Crystal record: HfZr2VTe8 (P2/m)

The starting structure is that of ZrTe2 (P-3m1), with 1/4 of the Zr replaced by V and 1/4 of the Zr replaced by Hf in one ordered arrangement.

Structure relaxed by r2SCAN+D3(BJ) in our DFT code. Relaxed separately: the hybrid HSE06+D3(BJ) (our DFT code) and rVV10 (our DFT code).

Computing times, on virtual CPUs of a shared AMD EPYC server
Method | k-points | One run
r2SCAN+D3(BJ) (our DFT code) | 5×8×3 | 1.8 min on 4 CPUs
rVV10 (our DFT code) | 5×8×3 | 2.2 min on 2 CPUs
TM (VASP) | 5×8×3 | not given
r2SCAN+rVV10 (our DFT code) | 5×8×3 | 75 s on 8 CPUs
HISS (our DFT code) | 3×5×2 | 2.7 min on 6 CPUs
HSE06+D3(BJ) (our DFT code) | 5×8×3 | 2.7 min on 16 CPUs
One run is the wall time to compute the 12-atom cell from scratch, at fixed geometry with those k-points, plus any analysis of its bands, orbitals and charges, which differs between methods.

r2SCAN+D3(BJ) tends to overstate a metal's moments. HSE06+D3(BJ) (our DFT code): In tests on layered crystals, this functional made a layer's own lattice about 1% too small, and put the layers about 3% too close. HSE06+D3(BJ) tends to make a metal's bands too wide and its moments too large, so a GGA is often nearer to measurement. Bulk HfZr2VTe8 was computed with parallel spins. At its relaxed geometry under rVV10, the lower of two antiparallel starts ends within 15 meV per magnetic atom, so the true order is left open.

Formation energy (eV/atom): r2SCAN+D3(BJ) gives −0.870, HSE06+D3(BJ) gives −0.896, rVV10 gives −0.658
Spin moment per atom (μB): r2SCAN+D3(BJ) gives 0.12, HSE06+D3(BJ) gives 0.14, rVV10 gives 0.12
Volume per atom (Å³): r2SCAN+D3(BJ) gives 29.42, HSE06+D3(BJ) gives 26.95, rVV10 gives 30.17
Bulk modulus (GPa): r2SCAN+D3(BJ) gives 29, rVV10 gives 32

It has no band gap in r2SCAN+D3(BJ), and the states at the Fermi level are mainly Te p and V d. It has none in HSE06+D3(BJ) either.

At 0 K, rVV10 finds no imaginary vibration at the zone centre.

The crystal is monoclinic (P2/m). Its primitive cell in POSCAR format:
HfZr2VTe8
1.0
6.8063 0 -0.0013
0 3.9035 0
-0.0024 0 13.2888
V Zr Te Hf
1 2 8 1
Direct
0 0 0.5
0 0 0
0.5 0.5 0
0.8442 0.5 0.3756
0.1673 0.5 0.135
0.8327 0.5 0.865
0.1558 0.5 0.6244
0.3258 0 0.3708
0.6677 0 0.1357
0.3323 0 0.8643
0.6742 0 0.6292
0.5 0.5 0.5